Relaxed structures: C

Biaxial strain was applied to pure C in the (110) plane. Positive strain is tensile. The atoms and the rest of the lattice relaxed, so that the only stress is the imposed one.

C (Fd-3m), -3% biaxial strain in the (110) plane, relaxed in r2SCAN (our DFT code):
{"group": "Imma", "cell": {"a": 2.442, "b": 2.529, "c": 3.453}, "sites": [["C", "4e", 0, 0.25, 0.3757]]}

C (Fd-3m), -3% biaxial strain in the (110) plane, relaxed in PBEsol (VASP):
{"group": "Imma", "cell": {"a": 2.44, "b": 2.528, "c": 3.45}, "sites": [["C", "4e", 0, 0.25, 0.3759]]}

C (Fd-3m), -3% biaxial strain in the (110) plane, relaxed in LDA (CP2K):
{"group": "Imma", "cell": {"a": 2.424, "b": 2.511, "c": 3.428}, "sites": [["C", "4e", 0, 0.25, 0.3759]]}

C (Fd-3m), -1.5% biaxial strain in the (110) plane, relaxed in r2SCAN (our DFT code):
{"group": "Imma", "cell": {"a": 2.48, "b": 2.523, "c": 3.507}, "sites": [["C", "4e", 0, 0.25, 0.3752]]}

C (Fd-3m), -1.5% biaxial strain in the (110) plane, relaxed in PBEsol (VASP):
{"group": "Imma", "cell": {"a": 2.477, "b": 2.521, "c": 3.503}, "sites": [["C", "4e", 0, 0.25, 0.3754]]}

C (Fd-3m), -1.5% biaxial strain in the (110) plane, relaxed in LDA (CP2K):
{"group": "Imma", "cell": {"a": 2.461, "b": 2.505, "c": 3.481}, "sites": [["C", "4e", 0, 0.25, 0.3753]]}

C (Fd-3m), +1.5% biaxial strain in the (110) plane, relaxed in r2SCAN (our DFT code):
{"group": "Imma", "cell": {"a": 2.513, "b": 2.555, "c": 3.614}, "sites": [["C", "4e", 0, 0.25, 0.625]]}

C (Fd-3m), +1.5% biaxial strain in the (110) plane, relaxed in PBEsol (VASP):
{"group": "Imma", "cell": {"a": 2.51, "b": 2.553, "c": 3.61}, "sites": [["C", "4e", 0, 0.25, 0.6248]]}

C (Fd-3m), +1.5% biaxial strain in the (110) plane, relaxed in LDA (CP2K):
{"group": "Imma", "cell": {"a": 2.494, "b": 2.536, "c": 3.587}, "sites": [["C", "4e", 0, 0.25, 0.6248]]}

C (Fd-3m), +3% biaxial strain in the (110) plane, relaxed in r2SCAN (our DFT code):
{"group": "Imma", "cell": {"a": 2.51, "b": 2.593, "c": 3.667}, "sites": [["C", "4e", 0, 0.25, 0.6251]]}

C (Fd-3m), +3% biaxial strain in the (110) plane, relaxed in PBEsol (VASP):
{"group": "Imma", "cell": {"a": 2.506, "b": 2.59, "c": 3.663}, "sites": [["C", "4e", 0, 0.25, 0.6249]]}

C (Fd-3m), +3% biaxial strain in the (110) plane, relaxed in LDA (CP2K):
{"group": "Imma", "cell": {"a": 2.491, "b": 2.574, "c": 3.64}, "sites": [["C", "4e", 0, 0.25, 0.6249]]}

C (Fd-3m), +3% biaxial strain in the (110) plane, other dimensions held, relaxed in r2SCAN (our DFT code):
{"group": "Imma", "cell": {"a": 2.518, "b": 2.593, "c": 3.667}, "sites": [["C", "4e", 0, 0.25, 0.6251]]}

C (Fd-3m), +3% biaxial strain in the (110) plane, other dimensions held, relaxed in PBEsol (VASP):
{"group": "Imma", "cell": {"a": 2.515, "b": 2.59, "c": 3.663}, "sites": [["C", "4e", 0, 0.25, 0.6249]]}

C (Fd-3m), +3% biaxial strain in the (110) plane, other dimensions held, relaxed in LDA (CP2K):
{"group": "Imma", "cell": {"a": 2.499, "b": 2.574, "c": 3.64}, "sites": [["C", "4e", 0, 0.25, 0.6249]]}
